Relaxed structures: Ti3Se4

Hydrostatic pressure was applied to Ti3Se4. The atoms and the lattice relaxed at each pressure.

Ti3Se4 (C2/m), at 2 GPa, spin-polarized, relaxed in PBEsol (VASP):
{"group": "C2/m", "cell": {"a": 13.26, "b": 3.443, "c": 6.343, "beta": 117.72}, "sites": [["Se", "4i", 0.1071, 0, 0.4477], ["Se", "4i", 0.1335, 0.5, 0.9585], ["Ti", "2a", 0, 0, 0], ["Ti", "4i", 0.2488, 0.5, 0.7047]]}

Ti3Se4 (C2/m), at 4 GPa, spin-polarized, relaxed in PBEsol (VASP):
{"group": "C2/m", "cell": {"a": 13.165, "b": 3.417, "c": 6.306, "beta": 117.68}, "sites": [["Se", "4i", 0.1059, 0, 0.4479], ["Se", "4i", 0.1335, 0.5, 0.957], ["Ti", "2a", 0, 0, 0], ["Ti", "4i", 0.2488, 0.5, 0.7043]]}

Ti3Se4 (C2/m), at 6 GPa, spin-polarized, relaxed in PBEsol (VASP):
{"group": "C2/m", "cell": {"a": 13.08, "b": 3.392, "c": 6.273, "beta": 117.66}, "sites": [["Se", "4i", 0.1049, 0, 0.448], ["Se", "4i", 0.1335, 0.5, 0.9556], ["Ti", "2a", 0, 0, 0], ["Ti", "4i", 0.2488, 0.5, 0.7039]]}
